Relaxed structures: NbTaS2Se2

Biaxial strain was applied to NbTaS2Se2 in the (0001) plane. Positive strain is tensile. The atoms and the rest of the lattice relaxed, so that the only stress is the imposed one.

NbTaS2Se2 (P3m1), -3% biaxial strain in the (0001) plane, relaxed in PBE+D3(BJ) (GPAW):
{"group": "P3m1", "cell": {"a": 3.262, "c": 12.384}, "sites": [["Nb", "1b", "1/3", "2/3", 0.7628], ["S", "1b", "1/3", "2/3", 0.112], ["S", "1c", "2/3", "1/3", 0.8875], ["Se", "1b", "1/3", "2/3", 0.3798], ["Se", "1c", "2/3", "1/3", 0.6204], ["Ta", "1c", "2/3", "1/3", 0.2375]]}

NbTaS2Se2 (P3m1), -1.5% biaxial strain in the (0001) plane, relaxed in PBE+D3(BJ) (GPAW):
{"group": "P3m1", "cell": {"a": 3.312, "c": 12.327}, "sites": [["Nb", "1b", "1/3", "2/3", 0.7632], ["S", "1b", "1/3", "2/3", 0.1127], ["S", "1c", "2/3", "1/3", 0.8868], ["Se", "1b", "1/3", "2/3", 0.3788], ["Se", "1c", "2/3", "1/3", 0.6215], ["Ta", "1c", "2/3", "1/3", 0.2371]]}

NbTaS2Se2 (P3m1), +1.5% biaxial strain in the (0001) plane, relaxed in PBE+D3(BJ) (GPAW):
{"group": "P3m1", "cell": {"a": 3.413, "c": 12.175}, "sites": [["Nb", "1b", "1/3", "2/3", 0.764], ["S", "1b", "1/3", "2/3", 0.1138], ["S", "1c", "2/3", "1/3", 0.8854], ["Se", "1b", "1/3", "2/3", 0.3775], ["Se", "1c", "2/3", "1/3", 0.6228], ["Ta", "1c", "2/3", "1/3", 0.2364]]}

NbTaS2Se2 (P3m1), +3% biaxial strain in the (0001) plane, relaxed in PBE+D3(BJ) (GPAW):
{"group": "P3m1", "cell": {"a": 3.463, "c": 12.055}, "sites": [["Nb", "1b", "1/3", "2/3", 0.7651], ["S", "1b", "1/3", "2/3", 0.1134], ["S", "1c", "2/3", "1/3", 0.8858], ["Se", "1b", "1/3", "2/3", 0.3767], ["Se", "1c", "2/3", "1/3", 0.6236], ["Ta", "1c", "2/3", "1/3", 0.2353]]}

NbTaS2Se2 (P3m1), +3% biaxial strain in the (0001) plane, other dimensions held, relaxed in PBE+D3(BJ) (GPAW):
{"group": "P3m1", "cell": {"a": 3.463, "c": 12.263}, "sites": [["Nb", "1b", "1/3", "2/3", 0.765], ["S", "1b", "1/3", "2/3", 0.1152], ["S", "1c", "2/3", "1/3", 0.884], ["Se", "1b", "1/3", "2/3", 0.3747], ["Se", "1c", "2/3", "1/3", 0.6256], ["Ta", "1c", "2/3", "1/3", 0.2354]]}
